Relaxed structures: Pd3Au4Bi

One point defect at a time was put into Pd3Au4Bi: Pd vacancy (next to 8 Au and 4 Bi); Au vacancy; Bi vacancy. The perfect cell has 32 atoms. Its lattice was held, and the atoms relaxed.

A neutral Pd vacancy (next to 8 Au and 4 Bi) in Pd3Au4Bi (I4/mmm), 32-atom cell, relaxed in r2SCAN:
{"group": "C2/m", "cell": {"a": 11.608, "b": 11.608, "c": 8.904, "beta": 109.02}, "sites": [["Au", "8j", 0.0566, 0.1246, 0.7285], ["Au", "8j", 0.0585, 0.3749, 0.7322], ["Au", "8j", 0.1921, 0.3746, 0.2681], ["Au", "8j", 0.1926, 0.1244, 0.2708], ["Bi", "4g", 0, 0.2457, 0], ["Bi", "4i", 0.2453, 0, 0.9984], ["Pd", "2b", 0, 0.5, 0], ["Pd", "4e", 0.25, 0.25, 0], ["Pd", "4i", 0.124, 0.5, 0.4986], ["Pd", "4i", 0.1257, 0, 0.5001], ["Pd", "8j", 0.1249, 0.2506, 0.4994]]}

A neutral Pd vacancy (next to 8 Au and 4 Bi) in Pd3Au4Bi (I4/mmm), 32-atom cell, relaxed in PBEsol:
{"group": "C2/m", "cell": {"a": 11.49, "b": 11.49, "c": 8.825, "beta": 108.99}, "sites": [["Au", "8j", 0.0566, 0.1247, 0.7287], ["Au", "8j", 0.0589, 0.3749, 0.7335], ["Au", "8j", 0.1918, 0.3746, 0.2666], ["Au", "8j", 0.1926, 0.1244, 0.2709], ["Bi", "4g", 0, 0.2443, 0], ["Bi", "4i", 0.244, 0, 0.9988], ["Pd", "2b", 0, 0.5, 0], ["Pd", "4e", 0.25, 0.25, 0], ["Pd", "4i", 0.1236, 0.5, 0.4975], ["Pd", "4i", 0.1259, 0, 0.5002], ["Pd", "8j", 0.125, 0.2508, 0.4998]]}

A neutral Au vacancy in Pd3Au4Bi (I4/mmm), 32-atom cell, relaxed in r2SCAN:
31
Lattice="0 -8.2083 0 8.2083 0 0 -2.0521 -2.0521 8.4176" pbc="T T T"
Bi 2.308 -6.18 0.178
Bi 5.912 -6.129 0.175
Au 2.088 -8.192 2.281
Au 6.115 -8.185 2.252
Au 0.002 -6.157 2.312
Au 2.091 -4.128 2.258
Au 6.121 -4.123 2.285
Au 0.003 -2.053 2.306
Au 4.101 -2.055 2.268
Pd -0.007 -8.202 4.198
Pd 4.107 -8.186 4.172
Pd 2.09 -6.153 4.183
Pd 6.114 -6.177 4.173
Pd 0.009 -4.11 4.195
Pd 4.094 -4.133 4.168
Pd 2.063 -2.058 4.207
Pd 6.145 -2.03 4.198
Au 2.055 -8.203 6.111
Au 6.147 -8.201 6.136
Au 2.06 -4.109 6.11
Au 6.146 -4.11 6.059
Au -0.005 -6.174 6.158
Au 4.104 -6.178 6.152
Au -0.003 -2.028 6.16
Au 4.105 -2.031 6.173
Pd 6.132 -9.929 8.396
Pd -2.013 -6.491 8.398
Pd 2.023 -5.884 8.394
Bi -0.191 -4.08 8.39
Bi 4.297 -4.124 8.403
Pd 2.082 -2.321 8.4

A neutral Au vacancy in Pd3Au4Bi (I4/mmm), 32-atom cell, relaxed in PBEsol:
31
Lattice="0 -8.1247 0 8.1247 0 0 -2.0312 -2.0312 8.3449" pbc="T T T"
Pd 8.103 -7.853 0.006
Pd 0.032 -4.335 0.007
Bi 5.864 -6.069 0.149
Bi 2.269 -6.115 0.153
Au 6.053 -8.103 2.226
Au 2.068 -4.082 2.231
Au 4.061 -2.033 2.232
Au 2.065 -8.11 2.255
Au 0.001 -6.095 2.281
Au 6.061 -4.079 2.259
Au 0.002 -2.03 2.283
Pd 4.069 -8.101 4.135
Pd 2.07 -6.091 4.147
Pd 6.052 -6.116 4.144
Pd 4.054 -4.092 4.127
Pd -0.012 -8.117 4.16
Pd 0.009 -4.069 4.154
Pd 2.046 -2.036 4.173
Pd 6.079 -2.007 4.17
Au 6.085 -4.067 6.018
Au 2.034 -8.119 6.063
Au 6.086 -8.119 6.119
Au -0.008 -6.109 6.106
Au 4.065 -6.112 6.104
Au 2.039 -4.067 6.063
Au -0.004 -2.011 6.108
Au 4.066 -2.014 6.123
Pd 2.005 -5.859 8.301
Bi 4.239 -4.082 8.337
Bi -0.176 -4.041 8.327
Pd 2.056 -2.265 8.307

A neutral Bi vacancy in Pd3Au4Bi (I4/mmm), 32-atom cell, relaxed in r2SCAN:
{"group": "C2/m", "cell": {"a": 11.608, "b": 11.608, "c": 8.904, "beta": 109.02}, "sites": [["Au", "8j", 0.0563, 0.1218, 0.7389], ["Au", "8j", 0.0577, 0.3741, 0.7287], ["Au", "8j", 0.1869, 0.1217, 0.2609], ["Au", "8j", 0.1932, 0.3741, 0.2707], ["Bi", "2b", 0, 0.5, 0], ["Bi", "4e", 0.25, 0.25, 0], ["Pd", "4g", 0, 0.2433, 0], ["Pd", "4i", 0.1236, 0, 0.5007], ["Pd", "4i", 0.1277, 0.5, 0.5031], ["Pd", "4i", 0.242, 0, 0.9981], ["Pd", "8j", 0.1248, 0.2482, 0.4991]]}

A neutral Bi vacancy in Pd3Au4Bi (I4/mmm), 32-atom cell, relaxed in PBEsol:
{"group": "C2/m", "cell": {"a": 11.49, "b": 11.49, "c": 8.825, "beta": 108.99}, "sites": [["Au", "8j", 0.0563, 0.122, 0.7391], ["Au", "8j", 0.058, 0.3742, 0.73], ["Au", "8j", 0.187, 0.1217, 0.2607], ["Au", "8j", 0.1927, 0.3741, 0.2693], ["Bi", "2b", 0, 0.5, 0], ["Bi", "4e", 0.25, 0.25, 0], ["Pd", "4g", 0, 0.2408, 0], ["Pd", "4i", 0.1241, 0, 0.5018], ["Pd", "4i", 0.1275, 0.5, 0.5032], ["Pd", "4i", 0.2399, 0, 0.9983], ["Pd", "8j", 0.1248, 0.2483, 0.499]]}
